Relaxed structures: Sc2In

Films of Sc2In with (11-20) faces were cut to different thicknesses. Each has the bulk's composition, and bare surfaces. The in-plane lattice was held at the bulk's, and all atoms relaxed.

The (11-20) surface of Sc2In (P63/mmc), 5.1 Å film, relaxed in PBE (GPAW):
12
Lattice="6.2805 0 0 0 8.7441 0 0 0 15.5305" pbc="T T F"
Sc 1.57 1.255 6.223
Sc 4.71 7.489 6.223
In 4.71 1.72 6.576
In 1.57 7.024 6.576
Sc 0 4.372 6.844
Sc 3.14 4.372 6.844
Sc 0 0 8.686
Sc 3.14 0 8.686
In 1.57 2.652 8.954
In 4.71 6.093 8.954
Sc 4.71 3.117 9.307
Sc 1.57 5.627 9.307

The (11-20) surface of Sc2In (P63/mmc), 7.6 Å film, relaxed in PBE (GPAW):
18
Lattice="6.2805 0 0 0 8.7441 0 0 0 18.0609" pbc="T T F"
Sc 1.57 1.357 6.406
Sc 4.71 7.387 6.406
In 4.71 1.619 6.472
In 1.57 7.125 6.472
Sc 0 4.372 6.608
Sc 3.14 4.372 6.608
Sc 0 0 9.03
Sc 3.14 0 9.03
In 1.57 2.81 9.03
Sc 4.71 3.008 9.03
Sc 1.57 5.736 9.03
In 4.71 5.934 9.03
Sc 0 4.372 11.452
Sc 3.14 4.372 11.452
In 4.71 1.619 11.589
In 1.57 7.125 11.589
Sc 1.57 1.357 11.655
Sc 4.71 7.387 11.655
